Relaxed structures: Mg3Sc4Al

Films of Mg3Sc4Al with (110) faces were cut to different thicknesses. Each has the bulk's composition, and bare surfaces. The in-plane lattice was held at the bulk's, and all atoms relaxed.

The (110) surface of Mg3Sc4Al (P4/mmm), 4.9 Å film, relaxed in r2SCAN (VASP):
16
Lattice="14.2683 0 0 0 4.9855 0 0 0 15.4646" pbc="T T F"
Mg 0 0 5.906
Al 7.134 0 6.156
Mg 3.632 0 6.489
Mg 10.636 0 6.489
Sc 5.675 2.493 6.694
Sc 8.594 2.493 6.694
Sc 1.567 2.493 6.844
Sc 12.701 2.493 6.844
Sc 1.567 0 8.621
Sc 12.701 0 8.621
Sc 5.675 0 8.771
Sc 8.594 0 8.771
Mg 3.632 2.493 8.976
Mg 10.636 2.493 8.976
Al 7.134 2.493 9.309
Mg 0 2.493 9.558

The (110) surface of Mg3Sc4Al (P4/mmm), 4.9 Å film, relaxed in PBEsol (VASP):
16
Lattice="14.2176 0 0 0 4.9288 0 0 0 15.4646" pbc="T T F"
Mg 0 0 5.936
Al 7.109 0 6.187
Mg 3.597 0 6.404
Mg 10.62 0 6.404
Sc 5.606 2.464 6.799
Sc 8.611 2.464 6.799
Sc 1.588 2.464 6.876
Sc 12.63 2.464 6.876
Sc 1.588 0 8.588
Sc 12.63 0 8.588
Sc 5.606 0 8.666
Sc 8.611 0 8.666
Mg 3.597 2.464 9.061
Mg 10.62 2.464 9.061
Al 7.109 2.464 9.278
Mg 0 2.464 9.528

The (110) surface of Mg3Sc4Al (P4/mmm), 7.4 Å film, relaxed in r2SCAN (VASP):
24
Lattice="14.2683 0 0 0 4.9855 0 0 0 17.9291" pbc="T T F"
Mg 0 0 6.417
Mg 3.673 0 6.429
Mg 10.595 0 6.429
Al 7.134 0 6.488
Sc 1.837 2.493 6.58
Sc 5.538 2.493 6.571
Sc 8.73 2.493 6.571
Sc 12.432 2.493 6.58
Sc 1.831 0 8.965
Sc 5.439 0 8.965
Sc 8.829 0 8.965
Sc 12.437 0 8.965
Mg 0 2.493 8.965
Mg 3.656 2.493 8.965
Al 7.134 2.493 8.965
Mg 10.612 2.493 8.965
Sc 1.837 2.493 11.349
Sc 12.432 2.493 11.349
Al 7.134 0 11.441
Sc 5.538 2.493 11.358
Sc 8.73 2.493 11.358
Mg 0 0 11.512
Mg 3.673 0 11.5
Mg 10.595 0 11.5

The (110) surface of Mg3Sc4Al (P4/mmm), 7.4 Å film, relaxed in PBEsol (VASP):
24
Lattice="14.2176 0 0 0 4.9288 0 0 0 17.9291" pbc="T T F"
Mg 0 0 6.44
Mg 3.668 0 6.45
Mg 10.55 0 6.45
Al 7.109 0 6.543
Sc 1.833 2.464 6.631
Sc 5.524 2.464 6.608
Sc 8.693 2.464 6.608
Sc 12.385 2.464 6.631
Sc 1.822 0 8.965
Sc 5.413 0 8.965
Sc 8.805 0 8.965
Sc 12.396 0 8.965
Mg 0 2.464 8.965
Mg 3.648 2.464 8.965
Al 7.109 2.464 8.965
Mg 10.569 2.464 8.965
Sc 1.833 2.464 11.299
Sc 5.524 2.464 11.321
Sc 8.693 2.464 11.321
Sc 12.385 2.464 11.299
Al 7.109 0 11.386
Mg 0 0 11.489
Mg 3.668 0 11.479
Mg 10.55 0 11.479

The (110) surface of Mg3Sc4Al (P4/mmm), 9.9 Å film, relaxed in r2SCAN (VASP):
32
Lattice="14.2683 0 0 0 4.9855 0 0 0 20.3937" pbc="T T F"
Mg 0 0 6.324
Mg 3.714 0 6.314
Mg 10.554 0 6.314
Al 7.134 0 6.374
Sc 1.849 2.493 6.57
Sc 5.573 2.493 6.634
Sc 8.695 2.493 6.634
Sc 12.419 2.493 6.57
Sc 1.867 0 8.818
Sc 12.401 0 8.818
Sc 5.461 0 8.901
Sc 8.807 0 8.901
Mg 0 2.493 9.027
Mg 3.632 2.493 9.036
Mg 10.636 2.493 9.036
Al 7.134 2.493 9.109
Al 7.134 0 11.285
Mg 0 0 11.366
Mg 3.632 0 11.357
Mg 10.636 0 11.357
Sc 5.461 2.493 11.492
Sc 8.807 2.493 11.492
Sc 1.867 2.493 11.575
Sc 12.401 2.493 11.575
Sc 1.849 0 13.823
Sc 5.573 0 13.76
Sc 8.695 0 13.76
Sc 12.419 0 13.823
Al 7.134 2.493 14.019
Mg 0 2.493 14.07
Mg 3.714 2.493 14.08
Mg 10.554 2.493 14.08

The (110) surface of Mg3Sc4Al (P4/mmm), 9.9 Å film, relaxed in PBEsol (VASP):
32
Lattice="14.2176 0 0 0 4.9288 0 0 0 20.3937" pbc="T T F"
Mg 0 0 6.303
Mg 3.7 0 6.324
Mg 10.517 0 6.324
Al 7.109 0 6.412
Sc 1.83 2.464 6.654
Sc 5.556 2.464 6.702
Sc 8.662 2.464 6.702
Sc 12.388 2.464 6.654
Sc 1.849 0 8.788
Sc 12.368 0 8.788
Sc 5.444 0 8.898
Sc 8.774 0 8.898
Mg 0 2.464 9.079
Mg 3.61 2.464 9.073
Al 7.109 2.464 9.139
Mg 10.608 2.464 9.073
Mg 0 0 11.315
Mg 3.61 0 11.32
Al 7.109 0 11.255
Mg 10.608 0 11.32
Sc 5.444 2.464 11.496
Sc 8.774 2.464 11.496
Sc 1.849 2.464 11.605
Sc 12.368 2.464 11.605
Sc 1.83 0 13.74
Sc 5.556 0 13.691
Sc 8.662 0 13.691
Sc 12.388 0 13.74
Al 7.109 2.464 13.981
Mg 0 2.464 14.091
Mg 3.7 2.464 14.069
Mg 10.517 2.464 14.069

The (110) surface of Mg3Sc4Al (P4/mmm), 12.3 Å film, relaxed in r2SCAN (VASP):
40
Lattice="14.2683 0 0 0 4.9855 0 0 0 22.8582" pbc="T T F"
Mg 0 0 6.285
Mg 3.729 0 6.352
Al 7.134 0 6.424
Mg 10.539 0 6.352
Sc 1.845 2.493 6.49
Sc 12.424 2.493 6.49
Sc 5.573 2.493 6.62
Sc 8.695 2.493 6.62
Sc 1.834 0 8.798
Sc 12.435 0 8.798
Mg 0 2.493 8.927
Sc 5.466 0 8.963
Sc 8.802 0 8.963
Mg 3.621 2.493 8.958
Mg 10.647 2.493 8.958
Al 7.134 2.493 9.069
Mg 0 0 11.429
Mg 3.585 0 11.429
Al 7.134 0 11.429
Mg 10.684 0 11.429
Sc 1.825 2.493 11.429
Sc 5.445 2.493 11.429
Sc 8.823 2.493 11.429
Sc 12.443 2.493 11.429
Al 7.134 2.493 13.789
Sc 5.466 0 13.896
Sc 8.802 0 13.896
Mg 0 2.493 13.931
Mg 3.621 2.493 13.9
Mg 10.647 2.493 13.9
Sc 1.834 0 14.06
Sc 12.435 0 14.06
Sc 5.573 2.493 16.239
Sc 8.695 2.493 16.239
Al 7.134 0 16.435
Sc 1.845 2.493 16.368
Sc 12.424 2.493 16.368
Mg 3.729 0 16.506
Mg 10.539 0 16.506
Mg 0 0 16.573

The (110) surface of Mg3Sc4Al (P4/mmm), 12.3 Å film, relaxed in PBEsol (VASP):
40
Lattice="14.2176 0 0 0 4.9288 0 0 0 22.8582" pbc="T T F"
Mg 0 0 6.319
Mg 3.717 0 6.4
Mg 10.501 0 6.4
Al 7.109 0 6.509
Sc 1.834 2.464 6.591
Sc 12.384 2.464 6.591
Sc 5.552 2.464 6.698
Sc 8.666 2.464 6.698
Sc 1.818 0 8.818
Sc 12.4 0 8.818
Sc 5.444 0 8.993
Sc 8.774 0 8.993
Mg 0 2.464 8.982
Mg 3.608 2.464 9.002
Mg 10.61 2.464 9.002
Al 7.109 2.464 9.101
Mg 0 0 11.429
Mg 3.57 0 11.429
Al 7.109 0 11.429
Mg 10.648 0 11.429
Sc 1.816 2.464 11.429
Sc 5.433 2.464 11.429
Sc 8.784 2.464 11.429
Sc 12.401 2.464 11.429
Al 7.109 2.464 13.757
Sc 5.444 0 13.865
Sc 8.774 0 13.865
Mg 0 2.464 13.877
Mg 3.608 2.464 13.856
Mg 10.61 2.464 13.856
Sc 1.818 0 14.04
Sc 12.4 0 14.04
Sc 5.552 2.464 16.161
Sc 8.666 2.464 16.161
Al 7.109 0 16.349
Sc 1.834 2.464 16.267
Sc 12.384 2.464 16.267
Mg 0 0 16.539
Mg 3.717 0 16.459
Mg 10.501 0 16.459
